Relaxed structures: Ta3WCN3

In Ta3WCN3, every W atom was replaced by Ti or Nb. Each began in the structure of Ta3WCN3, and the atoms and the lattice relaxed within its symmetry.

Ta3WCN3 (Pm), relaxed in LDA (VASP):
{"group": "Pm", "cell": {"a": 5.043, "b": 2.91, "c": 5.701, "beta": 90.01}, "sites": [["C", "1b", 0.1635, 0.5, 0.4931], ["N", "1a", 0.666, 0, 0.0036], ["N", "1a", 0.6687, 0, 0.4959], ["N", "1b", 0.1675, 0.5, 0.0063], ["Ta", "1a", 0.9985, 0, 0.7493], ["Ta", "1b", 0.4993, 0.5, 0.2506], ["Ta", "1b", 0.5011, 0.5, 0.7496], ["W", "1a", 0.002, 0, 0.2516]]}

Ta3WCN3 (Pm), relaxed in r2SCAN (our DFT code):
{"group": "Pm", "cell": {"a": 5.083, "b": 2.933, "c": 5.748, "beta": 90.02}, "sites": [["C", "1b", 0.1638, 0.5, 0.4927], ["N", "1a", 0.6658, 0, 0.0039], ["N", "1a", 0.6685, 0, 0.4954], ["N", "1b", 0.1676, 0.5, 0.0068], ["Ta", "1a", 0.9985, 0, 0.7487], ["Ta", "1b", 0.4987, 0.5, 0.2508], ["Ta", "1b", 0.5009, 0.5, 0.7494], ["W", "1a", 0.0027, 0, 0.2522]]}

Ta3TiCN3 (Pm), relaxed in r2SCAN (our DFT code):
{"group": "Pm", "cell": {"a": 5.122, "b": 2.956, "c": 5.662, "beta": 90.18}, "sites": [["C", "1b", 0.1646, 0.5, 0.4985], ["N", "1a", 0.6639, 0, 0.0037], ["N", "1a", 0.6667, 0, 0.4978], ["N", "1b", 0.1701, 0.5, 0.9993], ["Ta", "1a", 0.0005, 0, 0.7481], ["Ta", "1b", 0.493, 0.5, 0.2516], ["Ta", "1b", 0.4977, 0.5, 0.7493], ["Ti", "1a", 0.0101, 0, 0.2516]]}

Ta3NbCN3 (Pm), relaxed in LDA (VASP):
{"group": "Pm", "cell": {"a": 5.088, "b": 2.94, "c": 5.688, "beta": 90.02}, "sites": [["C", "1b", 0.1673, 0.5, 0.5003], ["N", "1a", 0.6617, 0, 0.9998], ["N", "1a", 0.6656, 0, 0.5004], ["N", "1b", 0.1719, 0.5, 0.9993], ["Nb", "1a", 0.001, 0, 0.251], ["Ta", "1a", 0.0008, 0, 0.7488], ["Ta", "1b", 0.4989, 0.5, 0.2509], ["Ta", "1b", 0.4996, 0.5, 0.7495]]}

Ta3NbCN3 (Pm), relaxed in r2SCAN (our DFT code):
{"group": "Pm", "cell": {"a": 5.138, "b": 2.967, "c": 5.742, "beta": 90.02}, "sites": [["C", "1b", 0.168, 0.5, 0.5009], ["N", "1a", 0.6609, 0, 0.9994], ["N", "1a", 0.6648, 0, 0.5008], ["N", "1b", 0.1727, 0.5, 0.9985], ["Nb", "1a", 0.0016, 0, 0.2517], ["Ta", "1a", 0.0014, 0, 0.7481], ["Ta", "1b", 0.4981, 0.5, 0.2512], ["Ta", "1b", 0.4992, 0.5, 0.7493]]}
